Relaxed structures from a DFT study of interstitial Si in C (Fd-3m); neutral

They can include metastable forms, forms that only their symmetry keeps from distorting, and reference structures, such as a clean host or a free molecule. Many lattices were held, and may come from another functional.

A supercell with the defect (64 C and 1 Si atoms, net moment 2 μB), relaxed in r2SCAN:
65
Lattice="0 0 7.1222 0 -7.1222 0 7.1222 0 0" pbc="T T T"
C 0.572 -6.779 0.344
C 5.671 -4.79 0.322
C 4.021 -6.689 0.434
C 2.312 -4.9 0.376
C 3.989 -3.096 0.442
C 2.243 -1.362 0.442
C 0.457 -3.141 0.458
C 5.794 -1.344 0.454
C 3.16 -5.807 1.316
Si 6.624 -5.828 1.294
C 1.518 -3.999 1.255
C 4.854 -3.964 1.326
C 3.122 -2.221 1.335
C 1.381 -0.489 1.323
C 6.675 -2.235 1.36
C 4.866 -0.488 1.353
C 0.991 -4.995 2.127
C 2.312 -6.746 2.223
C 4.011 -4.899 2.224
C 2.268 -3.103 2.214
C 0.447 -1.347 2.226
C 3.979 -1.346 2.228
C 5.671 -6.8 2.333
C 5.688 -3.022 2.265
C 6.918 -4.668 2.455
C 1.518 -5.868 3.124
C 3.133 -4.001 3.122
C 1.32 -2.242 3.108
C 4.842 -2.174 3.129
C 3.134 -0.479 3.115
C 6.667 -0.471 3.141
C 4.854 -5.797 3.159
C 6.436 -3.804 3.319
C 0.457 -6.665 3.981
C 3.989 -6.68 4.026
C 2.268 -4.909 4.02
C 0.407 -3.077 4.046
C 3.986 -3.101 4.022
C 2.216 -1.346 3.999
C 5.782 -1.329 4.034
C 5.688 -4.857 4.101
C 3.122 -5.788 4.902
C 6.675 -5.763 4.888
C 1.32 -4.015 4.881
C 4.842 -3.993 4.948
C 3.099 -2.223 4.899
C 6.67 -2.199 4.924
C 1.333 -0.446 4.885
C 4.897 -0.437 4.907
C 2.243 -6.68 5.761
C 5.794 -6.669 5.779
C 0.447 -4.897 5.776
C 3.979 -4.895 5.777
C 2.216 -3.123 5.776
C 5.782 -3.089 5.793
C 0.44 -1.342 5.781
C 4.006 -1.333 5.79
C 1.381 -5.799 6.633
C 4.866 -5.769 6.634
C 3.134 -4.008 6.644
C 6.667 -3.982 6.652
C 1.333 -2.238 6.676
C 4.897 -2.216 6.686
C 3.121 -0.452 6.671
C 6.697 -0.468 6.655

A supercell with the defect (216 C and 1 Si atoms, net moment 2 μB), relaxed in r2SCAN:
217
Lattice="0 0 10.6834 0 -10.6834 0 10.6834 0 0" pbc="T T T"
C 0.579 -10.344 0.339
C 9.221 -8.347 0.321
C 4.04 -10.255 0.428
C 7.554 -10.24 0.442
C 2.334 -8.463 0.367
C 5.79 -8.457 0.437
C 4.027 -6.672 0.432
C 7.531 -6.647 0.445
C 2.231 -4.898 0.444
C 5.78 -4.886 0.442
C 9.347 -4.898 0.45
C 0.449 -3.123 0.443
C 4.013 -3.126 0.441
C 7.567 -3.117 0.445
C 2.259 -1.371 0.437
C 5.792 -1.346 0.441
C 9.35 -1.346 0.447
C 0.459 -6.699 0.457
C 3.179 -9.372 1.311
Si 10.182 -9.388 1.295
C 6.671 -9.348 1.335
C 1.534 -7.557 1.25
C 4.907 -7.564 1.33
C 8.397 -7.517 1.33
C 3.145 -5.768 1.333
C 6.654 -5.763 1.335
C 1.336 -4.012 1.336
C 4.897 -4.004 1.334
C 8.451 -4 1.34
C 3.135 -2.249 1.33
C 6.665 -2.242 1.338
C 10.242 -2.232 1.335
C 1.395 -0.495 1.321
C 4.914 -0.46 1.33
C 10.228 -5.789 1.362
C 8.411 -0.49 1.352
C 1.004 -8.551 2.132
C 2.334 -10.316 2.219
C 5.79 -10.245 2.226
C 4.032 -8.463 2.22
C 7.546 -8.452 2.231
C 2.286 -6.656 2.213
C 5.781 -6.668 2.227
C 0.44 -4.898 2.23
C 4.017 -4.887 2.223
C 7.528 -4.858 2.234
C 2.229 -3.125 2.224
C 5.778 -3.119 2.227
C 9.345 -3.116 2.229
C 4.035 -1.365 2.224
C 7.537 -1.366 2.227
C 0.453 -1.348 2.222
C 9.221 -10.362 2.336
C 9.234 -6.573 2.268
C 10.487 -8.223 2.46
C 1.534 -9.432 3.126
C 4.907 -9.353 3.118
C 3.152 -7.563 3.12
C 6.661 -7.558 3.125
C 1.322 -5.795 3.11
C 4.897 -5.779 3.119
C 8.382 -5.715 3.133
C 3.114 -4.011 3.116
C 6.656 -3.987 3.121
C 10.232 -4.002 3.123
C 1.339 -2.233 3.116
C 4.902 -2.239 3.117
C 8.452 -2.232 3.123
C 3.171 -0.492 3.112
C 6.664 -0.454 3.124
C 10.229 -0.475 3.14
C 8.397 -9.353 3.166
C 9.986 -7.36 3.323
C 4.027 -10.251 4.01
C 0.459 -10.226 3.984
C 7.531 -10.238 4.036
C 2.286 -8.469 4.027
C 5.781 -8.456 4.015
C 4.017 -6.673 4.01
C 7.527 -6.654 4.029
C 2.22 -4.903 4.004
C 5.775 -4.886 4.012
C 9.326 -4.868 4.023
C 0.444 -3.117 4.01
C 4.002 -3.12 4.007
C 7.558 -3.11 4.014
C 9.351 -1.354 4.03
C 2.236 -1.345 4.002
C 5.783 -1.342 4.011
C 9.234 -8.415 4.11
C 0.404 -6.629 4.054
C 3.145 -9.35 4.915
C 6.654 -9.348 4.92
C 10.228 -9.321 4.894
C 1.322 -7.573 4.888
C 4.897 -7.564 4.904
C 3.111 -5.789 4.894
C 6.654 -5.773 4.91
C 10.224 -5.746 4.937
C 1.331 -4.007 4.898
C 4.888 -4.004 4.9
C 8.447 -3.991 4.91
C 3.115 -2.231 4.897
C 6.674 -2.223 4.902
C 10.236 -2.233 4.909
C 4.901 -0.451 4.903
C 1.339 -0.442 4.89
C 8.452 -0.445 4.906
C 8.382 -7.55 4.968
C 2.231 -10.238 5.785
C 5.78 -10.241 5.797
C 9.347 -10.233 5.785
C 0.44 -8.453 5.785
C 4.017 -8.46 5.795
C 7.528 -8.449 5.825
C 2.22 -6.679 5.779
C 5.775 -6.67 5.797
C 9.326 -6.66 5.815
C 0.436 -4.878 5.805
C 3.999 -4.896 5.787
C 7.558 -4.887 5.796
C 2.225 -3.119 5.785
C 5.782 -3.114 5.79
C 9.345 -3.111 5.799
C 0.447 -1.334 5.784
C 4.006 -1.339 5.786
C 7.565 -1.334 5.793
C 1.336 -9.347 6.671
C 4.897 -9.349 6.679
C 8.451 -9.343 6.683
C 3.114 -7.567 6.672
C 6.656 -7.562 6.695
C 10.232 -7.56 6.681
C 1.331 -5.784 6.676
C 4.888 -5.783 6.679
C 8.447 -5.773 6.692
C 3.112 -4.007 6.676
C 6.671 -4.001 6.682
C 10.235 -3.996 6.687
C 1.337 -2.227 6.673
C 4.895 -2.226 6.677
C 8.455 -2.221 6.682
C 3.118 -0.449 6.672
C 6.677 -0.445 6.68
C 10.239 -0.442 6.673
C 0.449 -10.239 7.56
C 4.013 -10.242 7.556
C 7.567 -10.238 7.566
C 2.229 -8.459 7.558
C 5.778 -8.456 7.564
C 9.345 -8.454 7.567
C 0.444 -6.672 7.565
C 4.002 -6.676 7.562
C 7.558 -6.669 7.573
C 2.225 -4.898 7.564
C 5.782 -4.893 7.569
C 9.345 -4.884 7.572
C 0.444 -3.117 7.566
C 4.006 -3.118 7.565
C 7.566 -3.112 7.571
C 2.23 -1.341 7.558
C 5.789 -1.337 7.567
C 9.349 -1.335 7.565
C 3.135 -9.353 8.434
C 6.665 -9.345 8.441
C 1.339 -7.567 8.45
C 4.902 -7.566 8.444
C 10.242 -2.235 8.448
C 1.344 -0.453 8.442
C 10.242 -9.348 8.451
C 8.452 -7.56 8.451
C 3.115 -5.785 8.452
C 6.674 -5.781 8.46
C 10.236 -5.773 8.45
C 1.337 -4.01 8.456
C 4.895 -4.005 8.456
C 8.455 -4 8.461
C 3.118 -2.23 8.452
C 6.678 -2.224 8.458
C 4.901 -0.449 8.451
C 8.46 -0.445 8.455
C 2.259 -10.246 9.312
C 5.792 -10.242 9.337
C 9.35 -10.236 9.337
C 0.453 -8.46 9.335
C 4.035 -8.459 9.318
C 7.537 -8.456 9.317
C 2.236 -6.681 9.338
C 5.783 -6.671 9.34
C 9.351 -6.653 9.329
C 0.447 -4.899 9.349
C 4.006 -4.897 9.343
C 7.565 -4.889 9.349
C 2.23 -3.124 9.342
C 5.789 -3.116 9.346
C 9.349 -3.118 9.348
C 0.45 -1.36 9.323
C 4.015 -1.344 9.339
C 7.572 -1.335 9.348
C 1.395 -9.362 10.188
C 4.914 -9.353 10.222
C 8.411 -9.33 10.193
C 3.171 -7.571 10.191
C 6.664 -7.559 10.229
C 10.229 -7.543 10.207
C 1.339 -5.793 10.241
C 4.901 -5.78 10.231
C 8.452 -5.777 10.238
C 3.118 -4.011 10.234
C 6.677 -4.002 10.237
C 10.239 -4.01 10.241
C 1.344 -2.241 10.23
C 4.901 -2.232 10.234
C 8.46 -2.227 10.238
C 3.137 -0.458 10.225
C 10.259 -0.478 10.204
C 6.678 -0.449 10.234

A supercell with the defect (64 C and 1 Si atoms, net moment 2 μB), relaxed in HSE06 with r2SCAN's correction to the forces for the k-mesh:
65
Lattice="0 0 7.0868 0 -7.0868 0 7.0868 0 0" pbc="T T T"
C 0.574 -6.753 0.332
C 5.642 -4.761 0.32
C 4.002 -6.654 0.431
C 2.299 -4.875 0.374
C 3.97 -3.08 0.439
C 2.233 -1.355 0.438
C 0.455 -3.124 0.454
C 5.767 -1.335 0.45
C 1.506 -3.973 1.246
C 3.141 -5.774 1.311
Si 6.6 -5.801 1.284
C 4.83 -3.941 1.322
C 3.106 -2.207 1.329
C 1.373 -0.485 1.318
C 4.841 -0.482 1.346
C 6.641 -2.221 1.353
C 0.981 -4.976 2.109
C 2.299 -6.711 2.21
C 3.991 -4.873 2.212
C 2.256 -3.087 2.202
C 0.445 -1.338 2.213
C 3.959 -1.337 2.215
C 5.642 -6.765 2.324
C 5.66 -3.005 2.251
C 6.881 -4.635 2.45
C 1.506 -5.839 3.112
C 4.83 -5.763 3.144
C 3.115 -3.978 3.106
C 1.313 -2.228 3.093
C 4.816 -2.159 3.115
C 3.118 -0.473 3.101
C 6.634 -0.466 3.126
C 6.398 -3.775 3.31
C 0.455 -6.63 3.961
C 3.97 -6.646 4.005
C 2.256 -4.883 3.998
C 0.407 -3.059 4.026
C 3.967 -3.084 4.001
C 2.206 -1.338 3.978
C 5.754 -1.322 4.013
C 5.66 -4.833 4.08
C 3.106 -5.756 4.878
C 6.641 -5.732 4.864
C 1.313 -3.992 4.857
C 4.816 -3.97 4.926
C 3.082 -2.209 4.876
C 6.635 -2.185 4.9
C 1.325 -0.442 4.861
C 4.872 -0.431 4.883
C 2.233 -6.646 5.73
C 5.767 -6.635 5.749
C 0.445 -4.871 5.747
C 3.959 -4.87 5.748
C 2.206 -3.107 5.747
C 0.439 -1.335 5.75
C 5.754 -3.072 5.763
C 3.987 -1.325 5.76
C 1.374 -5.767 6.6
C 4.841 -5.739 6.603
C 3.118 -3.984 6.612
C 6.634 -3.958 6.619
C 1.325 -2.224 6.643
C 6.662 -0.465 6.62
C 3.105 -0.446 6.639
C 4.872 -2.202 6.653

A supercell with the defect (64 C and 1 Si atoms, net moment 2 μB), relaxed in PBEsol with r2SCAN's correction to the forces for the k-mesh:
65
Lattice="0 0 7.1099 0 -7.1099 0 7.1099 0 0" pbc="T T T"
C 0.581 -6.78 0.328
C 5.659 -4.774 0.321
C 4.015 -6.675 0.433
C 2.307 -4.892 0.375
C 3.983 -3.09 0.44
C 2.242 -1.36 0.439
C 0.457 -3.134 0.456
C 5.786 -1.34 0.452
C 3.152 -5.793 1.315
Si 6.626 -5.822 1.285
C 1.51 -3.985 1.251
C 4.845 -3.954 1.326
C 3.116 -2.215 1.333
C 1.379 -0.488 1.321
C 6.663 -2.228 1.357
C 4.857 -0.483 1.35
C 0.98 -4.997 2.111
C 2.307 -6.733 2.216
C 4.005 -4.889 2.219
C 2.263 -3.097 2.21
C 0.447 -1.343 2.221
C 3.972 -1.341 2.222
C 5.659 -6.787 2.334
C 5.679 -3.014 2.258
C 6.898 -4.649 2.459
C 1.51 -5.857 3.123
C 3.125 -3.991 3.117
C 1.318 -2.235 3.103
C 4.831 -2.165 3.126
C 3.128 -0.474 3.111
C 6.656 -0.467 3.137
C 4.845 -5.782 3.154
C 6.419 -3.784 3.324
C 0.457 -6.652 3.974
C 3.983 -6.668 4.018
C 2.263 -4.898 4.011
C 0.41 -3.068 4.04
C 3.979 -3.094 4.014
C 2.213 -1.343 3.991
C 5.773 -1.326 4.026
C 5.679 -4.85 4.094
C 3.116 -5.775 4.893
C 6.663 -5.751 4.88
C 1.318 -4.005 4.873
C 4.831 -3.982 4.942
C 3.092 -2.216 4.892
C 6.657 -2.192 4.916
C 1.33 -0.444 4.877
C 4.887 -0.433 4.899
C 2.242 -6.669 5.748
C 5.786 -6.656 5.768
C 0.447 -4.887 5.765
C 3.972 -4.886 5.767
C 2.213 -3.117 5.765
C 5.773 -3.082 5.782
C 0.441 -1.34 5.768
C 4 -1.33 5.778
C 1.379 -5.786 6.62
C 4.857 -5.758 6.625
C 3.128 -3.997 6.634
C 6.656 -3.971 6.641
C 6.684 -0.467 6.641
C 1.33 -2.231 6.664
C 4.887 -2.209 6.675
C 3.115 -0.448 6.66
